Relaxed structures: Fe

In pure Fe, every Fe atom was replaced by Co, Ni or Ru. Each began in the structure of Fe, and the atoms and the lattice relaxed within its symmetry.

Fe (Im-3m), spin-polarized, relaxed in revPBE (VASP):
{"group": "Im-3m", "cell": {"a": 2.851}, "sites": [["Fe", "2a", 0, 0, 0]]}

Co (Im-3m), spin-polarized, unstable to distortion according to a learned potential, relaxed in revPBE (VASP):
{"group": "Im-3m", "cell": {"a": 2.826}, "sites": [["Co", "2a", 0, 0, 0]]}

Ni (Im-3m), spin-polarized, unstable to distortion according to a learned potential, relaxed in revPBE (VASP):
{"group": "Im-3m", "cell": {"a": 2.819}, "sites": [["Ni", "2a", 0, 0, 0]]}

Ru (Im-3m), unstable to distortion according to a learned potential, relaxed in revPBE (VASP):
{"group": "Im-3m", "cell": {"a": 3.064}, "sites": [["Ru", "2a", 0, 0, 0]]}
